Relaxed structures: ScIn2GaO6

A uniaxial stress strained ScIn2GaO6 along [1-100]. Positive strain is tensile. The atoms and the rest of the lattice relaxed, so that the only stress is the imposed one.

ScIn2GaO6 (R3), relaxed in PBEsol (Quantum ESPRESSO):
{"group": "R3", "cell": {"a": 5.324, "c": 14.199}, "sites": [["Ga", "3a", 0, 0, 0.8522], ["In", "3a", 0, 0, 0.3594], ["In", "3a", 0, 0, 0.6392], ["O", "9b", 0.005, 0.2942, 0.7539], ["O", "9b", 0.0413, 0.6922, 0.9141], ["Sc", "3a", 0, 0, 0.1453]]}

ScIn2GaO6 (R3), -2% uniaxial strain along [1-100], relaxed in PBEsol (Quantum ESPRESSO):
10
Lattice="-1.4968 -4.7531 2.6743 -1.4966 -4.763 -2.6918 3.0217 -4.767 -0.0089" pbc="T T T"
O -0.051 -8.303 -1.981
O 1.543 -6.008 -1.137
O -1.688 -6.012 -0.819
Ga 0.035 -12.167 -0.028
In 0.006 -9.136 -0.024
In 0.022 -5.126 -0.002
Sc -0.008 -2.082 0.001
O 1.705 -8.298 0.912
O -1.605 -8.283 1.041
O 0.184 -5.999 1.905

ScIn2GaO6 (R3), -1% uniaxial strain along [1-100], relaxed in PBEsol (Quantum ESPRESSO):
10
Lattice="-1.5167 -4.7421 2.6679 -1.5166 -4.7473 -2.6771 3.0478 -4.7493 -0.0048" pbc="T T T"
O -0.062 -8.273 -1.967
O 1.552 -5.989 -1.123
O -1.714 -5.991 -0.808
Ga 0.018 -12.132 -0.015
In 0.003 -9.105 -0.012
In 0.011 -5.114 -0.001
Sc -0.004 -2.072 0.001
O 1.716 -8.271 0.912
O -1.63 -8.263 1.04
O 0.183 -5.984 1.905

ScIn2GaO6 (R3), +1% uniaxial strain along [1-100], relaxed in PBEsol (Quantum ESPRESSO):
10
Lattice="-1.5573 -4.7229 2.6544 -1.5573 -4.7182 -2.6462 3.0994 -4.7156 0.0041" pbc="T T T"
O -0.084 -8.217 -1.938
O 1.568 -5.953 -1.095
O -1.766 -5.951 -0.786
Ga -0.019 -12.067 0.014
In -0.004 -9.047 0.012
In -0.011 -5.092 0
Sc 0.004 -2.053 -0.001
O 1.738 -8.22 0.914
O -1.679 -8.227 1.038
O 0.177 -5.957 1.904

ScIn2GaO6 (R3), +2% uniaxial strain along [1-100], relaxed in PBEsol (Quantum ESPRESSO):
10
Lattice="-1.5783 -4.7146 2.6468 -1.5782 -4.7057 -2.6307 3.1246 -4.6996 0.0079" pbc="T T T"
O -0.096 -8.191 -1.923
O 1.575 -5.936 -1.082
O -1.792 -5.933 -0.776
Ga -0.039 -12.039 0.026
In -0.008 -9.021 0.023
In -0.023 -5.082 0
Sc 0.008 -2.044 -0.002
O 1.747 -8.196 0.914
O -1.705 -8.211 1.037
O 0.173 -5.945 1.902

ScIn2GaO6 (R3), +2% uniaxial strain along [1-100], other dimensions held, relaxed in PBEsol (Quantum ESPRESSO):
10
Lattice="-1.5676 -4.7374 2.6619 -1.5676 -4.7374 -2.6619 3.1352 -4.7374 0" pbc="T T T"
O -0.079 -8.246 -1.95
O 1.589 -5.98 -1.103
O -1.777 -5.97 -0.796
Ga -0.007 -12.117 0.004
In 0.008 -9.088 0.005
In -0.008 -5.113 -0.007
Sc 0.008 -2.062 -0.003
O 1.763 -8.251 0.91
O -1.683 -8.254 1.035
O 0.186 -5.979 1.906
